Relaxed structures: MgZr4Cu

One point defect at a time was put into MgZr4Cu: Cu vacancy; Zr-on-Cu antisite. The perfect cell has 24 atoms. Its lattice was held, and the atoms relaxed.

MgZr4Cu (P4/mmm), relaxed in r2SCAN+SOC:
{"group": "P4/mmm", "cell": {"a": 3.169, "c": 12.711}, "sites": [["Cu", "1d", 0.5, 0.5, 0.5], ["Mg", "1a", 0, 0, 0], ["Zr", "2g", 0, 0, 0.3635], ["Zr", "2h", 0.5, 0.5, 0.1908]]}

A neutral Cu vacancy in MgZr4Cu (P4/mmm), 24-atom cell, relaxed in r2SCAN:
{"group": "I4/mmm", "cell": {"a": 6.332, "c": 25.477}, "sites": [["Cu", "2a", 0, 0, 0], ["Cu", "4c", 0, 0.5, 0], ["Mg", "8f", 0.25, 0.25, 0.25], ["Zr", "4e", 0, 0, 0.1515], ["Zr", "4e", 0, 0, 0.3467], ["Zr", "8g", 0, 0.5, 0.1525], ["Zr", "16m", 0.2453, 0.2453, 0.4337]]}

A neutral Cu vacancy in MgZr4Cu (P4/mmm), 24-atom cell, relaxed in PBEsol:
{"group": "I4/mmm", "cell": {"a": 6.231, "c": 25.377}, "sites": [["Cu", "2a", 0, 0, 0], ["Cu", "4c", 0, 0.5, 0], ["Mg", "8f", 0.25, 0.25, 0.25], ["Zr", "4e", 0, 0, 0.1516], ["Zr", "4e", 0, 0, 0.3466], ["Zr", "8g", 0, 0.5, 0.1525], ["Zr", "16m", 0.2449, 0.2449, 0.4337]]}

A neutral Cu vacancy in MgZr4Cu (P4/mmm), 24-atom cell, relaxed in r2SCAN+SOC:
{"group": "I4/mmm", "cell": {"a": 6.338, "c": 25.423}, "sites": [["Cu", "2a", 0, 0, 0], ["Cu", "4c", 0, 0.5, 0], ["Mg", "8f", 0.25, 0.25, 0.25], ["Zr", "4e", 0, 0, 0.1515], ["Zr", "4e", 0, 0, 0.3466], ["Zr", "8g", 0, 0.5, 0.1526], ["Zr", "16m", 0.2452, 0.2452, 0.4336]]}

A neutral Zr-on-Cu antisite in MgZr4Cu (P4/mmm), 24-atom cell, relaxed in r2SCAN:
{"group": "I4/mmm", "cell": {"a": 6.332, "c": 25.477}, "sites": [["Cu", "2a", 0, 0, 0], ["Cu", "4c", 0, 0.5, 0], ["Mg", "8f", 0.25, 0.25, 0.25], ["Zr", "2b", 0, 0, 0.5], ["Zr", "4e", 0, 0, 0.1601], ["Zr", "4e", 0, 0, 0.3448], ["Zr", "8g", 0, 0.5, 0.1589], ["Zr", "16m", 0.2451, 0.2451, 0.0724]]}

A neutral Zr-on-Cu antisite in MgZr4Cu (P4/mmm), 24-atom cell, relaxed in PBEsol:
{"group": "I4/mmm", "cell": {"a": 6.231, "c": 25.377}, "sites": [["Cu", "2a", 0, 0, 0], ["Cu", "4c", 0, 0.5, 0], ["Mg", "8f", 0.25, 0.25, 0.25], ["Zr", "2b", 0, 0, 0.5], ["Zr", "4e", 0, 0, 0.1595], ["Zr", "4e", 0, 0, 0.3449], ["Zr", "8g", 0, 0.5, 0.1582], ["Zr", "16m", 0.2449, 0.2449, 0.0718]]}

A neutral Zr-on-Cu antisite in MgZr4Cu (P4/mmm), 24-atom cell, relaxed in r2SCAN+SOC:
{"group": "I4/mmm", "cell": {"a": 6.338, "c": 25.423}, "sites": [["Cu", "2a", 0, 0, 0], ["Cu", "4c", 0, 0.5, 0], ["Mg", "8f", 0.25, 0.25, 0.25], ["Zr", "2b", 0, 0, 0.5], ["Zr", "4e", 0, 0, 0.1601], ["Zr", "4e", 0, 0, 0.3448], ["Zr", "8g", 0, 0.5, 0.159], ["Zr", "16m", 0.2451, 0.2451, 0.0724]]}
